Relaxed structures: IrGe4

In IrGe4, one Ge atom in 24 (site 2 of 3) was replaced by Zn, In or Bi. All runs used one cell of 30 atoms, in which the atoms and the lattice relaxed.

Zn substituting for Ge (site 2 of 3) in IrGe4 (P3121), 1 in 24, relaxed in r2SCAN:
30
Lattice="6.2212 0 0 -3.1106 5.4002 -0.0064 0 -0.0188 15.6464" pbc="T T T"
Ir 2.127 3.689 -0.005
Ge 2.312 1.191 0.381
Ge 5.985 0.39 1.309
Ge -1.907 3.322 1.288
Ge 0.941 3.984 2.232
Ir 1.977 0.004 2.575
Ge 4.05 1.411 2.983
Ge 1.239 2.069 3.924
Ge 2.889 4.977 3.907
Ge -0.917 4.206 4.832
Ir -0.939 1.694 5.163
Ge 3.023 2.617 5.713
Ge 0.398 -0.008 6.519
Zn 3.785 -0.008 6.519
Ge -0.088 2.767 7.319
Ir 2.171 3.69 7.87
Ge 2.193 1.179 8.2
Ge -0.221 0.408 9.125
Ge -1.871 3.316 9.108
Ge 0.939 3.973 10.049
Ir -1.134 5.381 10.458
Ge 4.052 1.4 10.8
Ge 1.203 2.063 11.744
Ge 2.874 4.995 11.724
Ge -0.799 4.194 12.651
Ir -0.984 1.695 13.037
Ge 2.985 2.784 13.431
Ge 0.451 -0.017 14.343
Ge 3.83 -0.017 14.343
Ge -0.125 2.582 15.248

Zn substituting for Ge (site 2 of 3) in IrGe4 (P3121), 1 in 24, relaxed in PBEsol:
30
Lattice="6.1855 0 0 -3.0927 5.3623 -0.0046 0 -0.0135 15.6277" pbc="T T T"
Ge 2.313 1.186 0.396
Ge 5.918 0.432 1.31
Ge 4.271 3.308 1.291
Ge 0.912 3.94 2.206
Ir 1.946 0 2.576
Ge 4.01 1.407 3.002
Ge 1.222 2.038 3.92
Ge 2.847 4.883 3.915
Ge -0.851 4.169 4.801
Ir -0.93 1.666 5.164
Ge 3.005 2.613 5.705
Ge 0.471 -0.006 6.512
Zn 3.781 -0.006 6.512
Ge -0.088 2.738 7.314
Ir 2.163 3.685 7.854
Ge 2.242 1.182 8.217
Ge -0.245 0.469 9.104
Ge -1.87 3.313 9.099
Ge 0.917 3.945 10.016
Ir -1.146 5.351 10.442
Ge 4.004 1.411 10.813
Ge 1.178 2.043 11.728
Ge 2.825 4.919 11.708
Ge -0.78 4.165 12.623
Ir 5.208 1.678 13.024
Ge 2.957 2.752 13.429
Ge 0.497 -0.012 14.325
Ge 3.822 -0.012 14.325
Ge -0.136 2.586 15.217
Ir 2.115 3.66 15.622

Zn substituting for Ge (site 2 of 3) in IrGe4 (P3121), 1 in 24, relaxed in r2SCAN+rVV10:
30
Lattice="6.1951 0 0 -3.0975 5.3774 -0.005 0 -0.0147 15.6077" pbc="T T T"
Ir 2.117 3.675 -0.004
Ge 2.304 1.184 0.381
Ge 5.952 0.397 1.306
Ge -1.903 3.308 1.286
Ge 0.934 3.964 2.225
Ir 1.964 0.003 2.569
Ge 4.032 1.405 2.978
Ge 1.233 2.059 3.914
Ge 2.871 4.941 3.903
Ge -0.899 4.188 4.817
Ir -0.934 1.684 5.152
Ge 3.009 2.614 5.696
Ge 0.418 -0.006 6.503
Zn 3.771 -0.006 6.503
Ge -0.089 2.752 7.305
Ir 2.163 3.681 7.85
Ge 2.198 1.177 8.184
Ge -0.227 0.424 9.098
Ge -1.864 3.306 9.088
Ge 0.935 3.96 10.024
Ir -1.134 5.362 10.432
Ge 4.031 1.401 10.776
Ge 1.195 2.057 11.715
Ge 2.855 4.968 11.695
Ge -0.793 4.181 12.62
Ir -0.981 1.69 13.006
Ge 2.968 2.775 13.398
Ge 0.459 -0.013 14.307
Ge 3.814 -0.013 14.307
Ge -0.129 2.575 15.211

Zn substituting for Ge (site 2 of 3) in IrGe4 (P3121), 1 in 24, relaxed in HSE06:
30
Lattice="6.203 0 0 -3.1015 5.3891 -0.0064 0 -0.0188 15.6091" pbc="T T T"
Ge 2.323 1.192 0.394
Ge 5.966 0.387 1.303
Ge -1.907 3.318 1.286
Ge 0.929 3.964 2.212
Ir 1.975 0.002 2.565
Ge 4.02 1.419 2.995
Ge 1.233 2.06 3.911
Ge 2.874 4.96 3.894
Ge -0.918 4.184 4.793
Ir -0.932 1.689 5.151
Ge 3.013 2.611 5.708
Ge 0.438 -0.008 6.504
Zn 3.79 -0.008 6.504
Ge -0.089 2.763 7.293
Ir 2.17 3.684 7.85
Ge 2.184 1.189 8.208
Ge -0.228 0.413 9.108
Ge -1.869 3.314 9.09
Ge 0.919 3.954 10.006
Ir -1.126 5.371 10.437
Ge 4.031 1.409 10.789
Ge 1.194 2.055 11.715
Ge 2.864 4.987 11.698
Ge -0.778 4.182 12.607
Ir -0.986 1.698 13.008
Ge 2.969 2.76 13.416
Ge 0.453 -0.017 14.308
Ge 3.825 -0.017 14.308
Ge -0.132 2.595 15.194
Ir 2.115 3.657 15.603

In substituting for Ge (site 2 of 3) in IrGe4 (P3121), 1 in 24, relaxed in r2SCAN:
30
Lattice="6.229 0 0 -3.1145 5.4508 -0.0116 0 -0.0339 15.6954" pbc="T T T"
Ge 2.313 1.217 0.371
Ge 5.994 0.405 1.288
Ge -1.916 3.366 1.274
Ge 0.955 4.036 2.217
Ir 1.979 0.003 2.56
Ge 4.054 1.44 2.962
Ge 1.252 2.098 3.89
Ge 2.878 5.059 3.876
Ge -0.947 4.186 4.729
Ir -0.917 1.723 5.156
Ge 3.034 2.765 5.668
Ge 0.464 -0.014 6.54
In 3.723 -0.014 6.54
Ge -0.08 2.658 7.4
Ir 2.198 3.699 7.912
Ge 2.167 1.236 8.339
Ge 5.993 0.363 9.192
Ge -1.863 3.325 9.178
Ge 0.939 3.983 10.106
Ir -1.136 5.419 10.508
Ge 4.069 1.386 10.851
Ge 1.199 2.057 11.793
Ge 2.879 5.017 11.78
Ge -0.801 4.205 12.697
Ir 5.244 1.693 13.087
Ge 2.988 2.798 13.469
Ge 0.45 -0.031 14.387
Ge 3.832 -0.031 14.387
Ge -0.127 2.591 15.294
Ir 2.129 3.696 15.676

In substituting for Ge (site 2 of 3) in IrGe4 (P3121), 1 in 24, relaxed in PBEsol:
30
Lattice="6.1905 0 0 -3.0952 5.4276 -0.0086 0 -0.0252 15.6507" pbc="T T T"
Ge 2.317 1.22 0.382
Ge 5.931 0.443 1.285
Ge -1.914 3.366 1.278
Ge 0.932 4.005 2.196
Ir 1.956 0.003 2.554
Ge 4.012 1.446 2.974
Ge 1.235 2.071 3.875
Ge 2.836 4.993 3.876
Ge -0.907 4.154 4.696
Ir -0.908 1.705 5.147
Ge 3.007 2.758 5.653
Ge 0.51 -0.011 6.521
In 3.706 -0.011 6.521
Ge -0.088 2.649 7.38
Ir 2.187 3.702 7.886
Ge 2.189 1.253 8.337
Ge 5.931 0.414 9.157
Ge -1.86 3.336 9.159
Ge 0.917 3.961 10.06
Ir -1.14 5.404 10.479
Ge 4.028 1.402 10.837
Ge 2.836 4.964 11.749
Ge 1.182 2.041 11.755
Ge -0.778 4.187 12.652
Ir 5.217 1.684 13.051
Ge 2.965 2.776 13.443
Ge 0.5 -0.023 14.346
Ge 3.829 -0.023 14.346
Ge -0.13 2.606 15.241
Ir 2.122 3.698 15.633

In substituting for Ge (site 2 of 3) in IrGe4 (P3121), 1 in 24, relaxed in r2SCAN+rVV10:
30
Lattice="6.2031 0 0 -3.1015 5.4311 -0.011 0 -0.0319 15.6474" pbc="T T T"
Ge 2.306 1.212 0.369
Ge 5.963 0.413 1.284
Ge -1.909 3.356 1.271
Ge 0.949 4.017 2.211
Ir 1.969 0.003 2.552
Ge 4.036 1.437 2.954
Ge 1.247 2.087 3.878
Ge 2.86 5.03 3.866
Ge -0.938 4.169 4.712
Ir -0.912 1.714 5.142
Ge 3.019 2.754 5.65
Ge 0.474 -0.013 6.52
In 3.707 -0.013 6.52
Ge -0.083 2.65 7.378
Ir 2.189 3.691 7.887
Ge 2.164 1.235 8.316
Ge 5.962 0.375 9.162
Ge -1.855 3.317 9.151
Ge 0.935 3.967 10.075
Ir -1.133 5.401 10.476
Ge 4.051 1.387 10.818
Ge 2.862 4.992 11.744
Ge 1.193 2.049 11.757
Ge -0.795 4.192 12.659
Ir 5.222 1.687 13.047
Ge 2.973 2.787 13.429
Ge 0.459 -0.029 14.343
Ge 3.818 -0.029 14.343
Ge -0.129 2.586 15.247
Ir 2.121 3.686 15.629

In substituting for Ge (site 2 of 3) in IrGe4 (P3121), 1 in 24, relaxed in HSE06:
30
Lattice="6.2131 0 0 -3.1066 5.4424 -0.0144 0 -0.0418 15.6317" pbc="T T T"
Ge 2.325 1.223 0.385
Ge -0.233 0.408 1.281
Ge -1.915 3.369 1.271
Ge 0.945 4.021 2.198
Ir 1.981 0.005 2.55
Ge 4.029 1.453 2.968
Ge 1.242 2.09 3.875
Ge 2.869 5.05 3.856
Ge -0.93 4.176 4.697
Ir -0.919 1.725 5.136
Ge 3.022 2.746 5.658
Ge 0.466 -0.017 6.513
In 3.724 -0.017 6.513
Ge -0.084 2.662 7.354
Ir 2.188 3.683 7.876
Ge 2.177 1.231 8.315
Ge -1.864 3.317 9.137
Ge 5.976 0.358 9.156
Ge 0.922 3.955 10.044
Ir -1.126 5.403 10.462
Ge 4.051 1.387 10.815
Ge 1.192 2.038 11.741
Ge 2.874 5 11.731
Ge -0.782 4.184 12.627
Ir 5.227 1.688 13.032
Ge 2.974 2.764 13.429
Ge 0.451 -0.038 14.329
Ge 3.829 -0.038 14.329
Ge -0.133 2.602 15.215
Ir 2.12 3.678 15.612

Bi substituting for Ge (site 2 of 3) in IrGe4 (P3121), 1 in 24, relaxed in r2SCAN:
30
Lattice="6.2633 0 0 -3.1317 5.4671 -0.018 0 -0.0524 15.7021" pbc="T T T"
Ge 2.332 1.213 0.357
Ge -0.225 0.425 1.272
Ge -1.92 3.393 1.253
Ge 0.976 4.042 2.197
Ir 2.004 0.006 2.567
Ge 4.089 1.455 2.928
Ge 2.869 5.087 3.845
Ge 1.244 2.093 3.869
Ge -0.953 4.143 4.628
Ir -0.935 1.743 5.164
Ge 3 2.877 5.601
Ge 0.485 -0.022 6.543
Bi 3.71 -0.022 6.543
Ge -0.131 2.546 7.466
Ir 2.197 3.68 7.904
Ge 2.178 1.281 8.439
Ge 6 0.336 9.222
Ge -1.888 3.331 9.198
Ge 0.957 3.969 10.139
Ir -1.127 5.417 10.5
Ge 4.108 1.381 10.87
Ge 1.211 2.031 11.814
Ge 2.907 4.999 11.795
Ge -0.799 4.21 12.71
Ir -0.98 1.684 13.09
Ge 3.015 2.785 13.475
Ge 0.475 -0.048 14.394
Ge 3.878 -0.048 14.394
Ge -0.117 2.586 15.295
Ir 2.151 3.687 15.68

Bi substituting for Ge (site 2 of 3) in IrGe4 (P3121), 1 in 24, relaxed in PBEsol:
30
Lattice="6.2317 0 0 -3.1159 5.4416 -0.0201 0 -0.0582 15.6575" pbc="T T T"
Ge 2.343 1.219 0.37
Ge -0.246 0.464 1.268
Ge -1.917 3.394 1.251
Ge 0.951 4.015 2.17
Ir 1.986 0.012 2.559
Ge 4.05 1.465 2.94
Ge 2.834 5.027 3.834
Ge 1.227 2.073 3.854
Ge -0.929 4.117 4.599
Ir -0.926 1.727 5.151
Ge 2.98 2.847 5.595
Ge 0.519 -0.024 6.524
Bi 3.705 -0.024 6.524
Ge -0.136 2.546 7.433
Ir 2.189 3.666 7.877
Ge 2.187 1.276 8.429
Ge 5.95 0.366 9.194
Ge -1.889 3.321 9.174
Ge 0.935 3.928 10.088
Ir -1.13 5.381 10.469
Ge 4.067 1.378 10.858
Ge 1.198 1.999 11.777
Ge 2.87 4.93 11.759
Ge -0.773 4.174 12.658
Ir -0.969 1.66 13.053
Ge 2.998 2.746 13.448
Ge 0.523 -0.053 14.353
Ge 3.88 -0.053 14.353
Ge -0.118 2.588 15.237
Ir 2.147 3.674 15.632

Bi substituting for Ge (site 2 of 3) in IrGe4 (P3121), 1 in 24, relaxed in r2SCAN+rVV10:
30
Lattice="6.2396 0 0 -3.1198 5.4483 -0.0182 0 -0.053 15.6502" pbc="T T T"
Ge 2.327 1.21 0.357
Ge -0.229 0.432 1.268
Ge -1.913 3.384 1.25
Ge 0.97 4.026 2.19
Ir 1.995 0.008 2.56
Ge 4.072 1.453 2.919
Ge 2.853 5.062 3.832
Ge 1.238 2.085 3.855
Ge -0.948 4.131 4.615
Ir -0.93 1.735 5.148
Ge 2.986 2.865 5.581
Ge 0.492 -0.022 6.521
Bi 3.699 -0.022 6.521
Ge -0.134 2.539 7.442
Ir 2.19 3.669 7.875
Ge 2.172 1.273 8.409
Ge 5.973 0.342 9.191
Ge -1.882 3.319 9.168
Ge 0.952 3.951 10.105
Ir -1.125 5.396 10.464
Ge 4.09 1.378 10.834
Ge 1.206 2.021 11.773
Ge 2.891 4.972 11.756
Ge -0.793 4.194 12.667
Ir -0.975 1.675 13.046
Ge 3.002 2.773 13.429
Ge 0.484 -0.049 14.346
Ge 3.866 -0.049 14.346
Ge -0.118 2.578 15.245
Ir 2.144 3.676 15.627

Bi substituting for Ge (site 2 of 3) in IrGe4 (P3121), 1 in 24, relaxed in HSE06:
30
Lattice="6.2431 0 0 -3.1216 5.4508 -0.019 0 -0.0552 15.6568" pbc="T T T"
Ge 2.34 1.216 0.373
Ge -0.228 0.431 1.268
Ge -1.917 3.391 1.253
Ge 0.962 4.021 2.178
Ir 2.003 0.008 2.565
Ge 4.066 1.462 2.936
Ge 2.857 5.064 3.835
Ge 1.231 2.08 3.858
Ge -0.93 4.128 4.609
Ir -0.94 1.74 5.154
Ge 2.983 2.859 5.592
Ge 0.494 -0.023 6.524
Bi 3.713 -0.023 6.524
Ge -0.139 2.546 7.437
Ir 2.181 3.664 7.874
Ge 2.191 1.277 8.42
Ge 5.979 0.341 9.193
Ge -1.891 3.325 9.171
Ge 0.944 3.943 10.093
Ir -1.118 5.396 10.464
Ge 4.083 1.384 10.851
Ge 1.205 2.013 11.776
Ge 2.894 4.974 11.76
Ge -0.781 4.189 12.656
Ir -0.979 1.68 13.051
Ge 3.001 2.758 13.449
Ge 0.482 -0.051 14.352
Ge 3.873 -0.051 14.352
Ge -0.121 2.591 15.236
Ir 2.142 3.67 15.634
